Relaxed structures: Sn3STe2

One point defect at a time was put into Sn3STe2: Te-on-S antisite; Te vacancy; Sn vacancy (next to 3 S and 3 Te). The perfect cell has 24 atoms. Its lattice was held, and the atoms relaxed.

Sn3STe2 (P-3m1), relaxed in r2SCAN (our DFT code):
{"group": "P-3m1", "cell": {"a": 4.377, "c": 10.67}, "sites": [["S", "1a", 0, 0, 0], ["Sn", "1b", 0, 0, 0.5], ["Sn", "2d", "1/3", "2/3", 0.1431], ["Te", "2d", "1/3", "2/3", 0.6788]]}

A neutral Te-on-S antisite in Sn3STe2 (P-3m1), 24-atom cell, relaxed in r2SCAN (our DFT code):
{"group": "P-3m1", "cell": {"a": 8.755, "c": 10.67}, "sites": [["S", "3e", 0, 0.5, 0], ["Sn", "1b", 0, 0, 0.5], ["Sn", "2d", "1/3", "2/3", 0.1447], ["Sn", "3f", 0, 0.5, 0.5], ["Sn", "6i", 0.1744, 0.3488, 0.8499], ["Te", "1a", 0, 0, 0], ["Te", "2d", "1/3", "2/3", 0.667], ["Te", "6i", 0.1668, 0.3335, 0.3212]]}

A neutral Te-on-S antisite in Sn3STe2 (P-3m1), 24-atom cell, relaxed in PBE (VASP):
{"group": "P-3m1", "cell": {"a": 8.792, "c": 10.754}, "sites": [["S", "3e", 0, 0.5, 0], ["Sn", "1b", 0, 0, 0.5], ["Sn", "2d", "1/3", "2/3", 0.1444], ["Sn", "3f", 0, 0.5, 0.5], ["Sn", "6i", 0.1746, 0.3492, 0.85], ["Te", "1a", 0, 0, 0], ["Te", "2d", "1/3", "2/3", 0.6667], ["Te", "6i", 0.1666, 0.3333, 0.3212]]}

A neutral Te-on-S antisite in Sn3STe2 (P-3m1), 24-atom cell, relaxed in PBEsol (our DFT code):
{"group": "P-3m1", "cell": {"a": 8.644, "c": 10.513}, "sites": [["S", "3e", 0, 0.5, 0], ["Sn", "1b", 0, 0, 0.5], ["Sn", "2d", "1/3", "2/3", 0.1431], ["Sn", "3f", 0, 0.5, 0.5], ["Sn", "6i", 0.1751, 0.3501, 0.8512], ["Te", "1a", 0, 0, 0], ["Te", "2d", "1/3", "2/3", 0.6667], ["Te", "6i", 0.1667, 0.3333, 0.3201]]}

A neutral Te vacancy in Sn3STe2 (P-3m1), 24-atom cell, relaxed in r2SCAN (our DFT code):
{"group": "P3m1", "cell": {"a": 8.755, "c": 10.67}, "sites": [["S", "1a", 0, 0, 0.9706], ["S", "3d", 0.5124, 0.0248, 0.0157], ["Sn", "1a", 0, 0, 0.4911], ["Sn", "1b", "1/3", "2/3", 0.1265], ["Sn", "1c", "2/3", "1/3", 0.8482], ["Sn", "3d", 0.0722, 0.5361, 0.5044], ["Sn", "3d", 0.1524, 0.3048, 0.8444], ["Sn", "3d", 0.3689, 0.1844, 0.1507], ["Te", "1c", "2/3", "1/3", 0.3344], ["Te", "3d", 0.1699, 0.3397, 0.3241], ["Te", "3d", 0.3324, 0.1662, 0.6776]]}

A neutral Te vacancy in Sn3STe2 (P-3m1), 24-atom cell, relaxed in PBE (VASP):
{"group": "P3m1", "cell": {"a": 8.792, "c": 10.754}, "sites": [["S", "1c", "2/3", "1/3", 0.98], ["S", "3d", 0.1745, 0.3489, 0.0112], ["Sn", "1a", 0, 0, 0.1286], ["Sn", "1b", "1/3", "2/3", 0.8475], ["Sn", "1c", "2/3", "1/3", 0.4914], ["Sn", "3d", 0.0332, 0.5166, 0.1497], ["Sn", "3d", 0.1342, 0.2684, 0.5044], ["Sn", "3d", 0.3617, 0.1808, 0.8489], ["Te", "1b", "1/3", "2/3", 0.335], ["Te", "3d", 0.0004, 0.5002, 0.6764], ["Te", "3d", 0.3301, 0.1651, 0.3224]]}

A neutral Te vacancy in Sn3STe2 (P-3m1), 24-atom cell, relaxed in PBEsol (our DFT code):
{"group": "P3m1", "cell": {"a": 8.644, "c": 10.513}, "sites": [["S", "1a", 0, 0, 0.9876], ["S", "3d", 0.507, 0.0139, 0.0052], ["Sn", "1a", 0, 0, 0.4925], ["Sn", "1b", "1/3", "2/3", 0.1308], ["Sn", "1c", "2/3", "1/3", 0.8506], ["Sn", "3d", 0.0509, 0.5254, 0.5071], ["Sn", "3d", 0.1575, 0.3149, 0.8533], ["Sn", "3d", 0.3582, 0.1791, 0.1479], ["Te", "1c", "2/3", "1/3", 0.3419], ["Te", "3d", 0.1681, 0.3362, 0.3178], ["Te", "3d", 0.3333, 0.1667, 0.6747]]}

A neutral Sn vacancy (next to 3 S and 3 Te) in Sn3STe2 (P-3m1), 24-atom cell, relaxed in r2SCAN (our DFT code):
{"group": "P3m1", "cell": {"a": 8.755, "c": 10.67}, "sites": [["S", "1b", "1/3", "2/3", 0.0001], ["S", "3d", 0.384, 0.192, 0.9975], ["Sn", "1b", "1/3", "2/3", 0.5214], ["Sn", "1c", "2/3", "1/3", 0.148], ["Sn", "3d", 0.1742, 0.3484, 0.1483], ["Sn", "3d", 0.3192, 0.1596, 0.5054], ["Sn", "3d", 0.5097, 0.0194, 0.8613], ["Te", "1a", 0, 0, 0.3145], ["Te", "1c", "2/3", "1/3", 0.6678], ["Te", "3d", 0.0069, 0.5034, 0.3134], ["Te", "3d", 0.1623, 0.3247, 0.671]]}

A neutral Sn vacancy (next to 3 S and 3 Te) in Sn3STe2 (P-3m1), 24-atom cell, relaxed in PBE (VASP):
{"group": "P3m1", "cell": {"a": 8.792, "c": 10.754}, "sites": [["S", "1b", "1/3", "2/3", 0.9989], ["S", "3d", 0.38, 0.19, 0.9989], ["Sn", "1b", "1/3", "2/3", 0.5202], ["Sn", "1c", "2/3", "1/3", 0.1484], ["Sn", "3d", 0.1735, 0.347, 0.1469], ["Sn", "3d", 0.3206, 0.1603, 0.5041], ["Sn", "3d", 0.5088, 0.0176, 0.8607], ["Te", "1a", 0, 0, 0.3141], ["Te", "1c", "2/3", "1/3", 0.6684], ["Te", "3d", 0.0078, 0.5039, 0.3153], ["Te", "3d", 0.1626, 0.3253, 0.6717]]}

A neutral Sn vacancy (next to 3 S and 3 Te) in Sn3STe2 (P-3m1), 24-atom cell, relaxed in PBEsol (our DFT code):
{"group": "P3m1", "cell": {"a": 8.644, "c": 10.513}, "sites": [["S", "1b", "1/3", "2/3", 0.9971], ["S", "3d", 0.3737, 0.1869, 0.9987], ["Sn", "1b", "1/3", "2/3", 0.5216], ["Sn", "1c", "2/3", "1/3", 0.1492], ["Sn", "3d", 0.1712, 0.3423, 0.1432], ["Sn", "3d", 0.3248, 0.1624, 0.5024], ["Sn", "3d", 0.5058, 0.0117, 0.8592], ["Te", "1a", 0, 0, 0.3141], ["Te", "1c", "2/3", "1/3", 0.6706], ["Te", "3d", 0.0096, 0.5048, 0.3175], ["Te", "3d", 0.1612, 0.3225, 0.6757]]}
